Trigonal BaOsCoO6 from first principles

The starting structure is a calculated one from the Alexandria database (agm005069799).

Method
Structure relaxed by r2SCAN in our DFT code. Relaxed separately: the hybrid HSE06 (our DFT code) and PBEsol (our DFT code).

Computing times, on virtual CPUs of a shared AMD EPYC server
Method | k-points | One run
r2SCAN (our DFT code) | 5×5×4 | 71 s on 1 CPU
r2SCAN (VASP) | 5×5×4 | not given
PBEsol (our DFT code) | 5×5×4 | 44 s on 1 CPU
r2SCAN+rVV10 (our DFT code) | 5×5×4 | 42 s on 1 CPU
HSE06 (our DFT code) | 5×5×4 | 98 s on 2 CPUs
HSE12 (our DFT code) | 3×3×3 | 87 s on 1 CPU
One run is the wall time to compute the 9-atom cell from scratch, at fixed geometry with those k-points, plus any analysis of its bands, orbitals and charges, which differs between methods.

Spin-orbit coupling is left out of the properties listed below, though the crystal holds Os. Bulk BaOsCoO6 was computed with parallel spins. At its relaxed geometry under PBEsol, the lower of two antiparallel starts ends within 15 meV per magnetic atom, so the true order is left open.

Structure
The crystal is trigonal (P312). Its primitive cell in POSCAR format:
BaOsCoO6
1.0
5.0845 0 0
-2.5423 4.4033 0
0 0 5.6456
O Co Ba Os
6 1 1 1
Direct
0.0021 0.3965 0.6862
0.6035 0.6056 0.6862
0.3944 0.9979 0.6862
0.6035 0.9979 0.3138
0.3944 0.3965 0.3138
0.0021 0.6056 0.3138
0.3333 0.6667 0.5
0 0 0
0.6667 0.3333 0.5

Ba has 6 O at 2.68 Å; Co has 6 O at 1.87 Å; Os has 6 O at 1.89 Å.

Properties
Property | r2SCAN | HSE06 | PBEsol
Band gap (eV) | 0.58 | 1.68 | 0.22
Formation energy (eV/atom) | −1.698 | −1.514 | −1.589
Spin moment per atom (μB) | 0.11 | 0.11 | 0.11
Volume per atom (Å³) | 14.04 | 14.00 | 13.82
Bulk modulus (GPa) | n/a | n/a | 102
Harmonic-mean electron mass (m_e) | 1.593 | n/a | n/a

In r2SCAN the valence edge is mainly O p, Co d and Os d; the conduction edge is mainly Os d and O p. The hybrid HSE12 in our DFT code disagrees on the band gap, giving 2.10 eV.

Stability
At 0 K, PBEsol finds no imaginary vibration at the zone centre.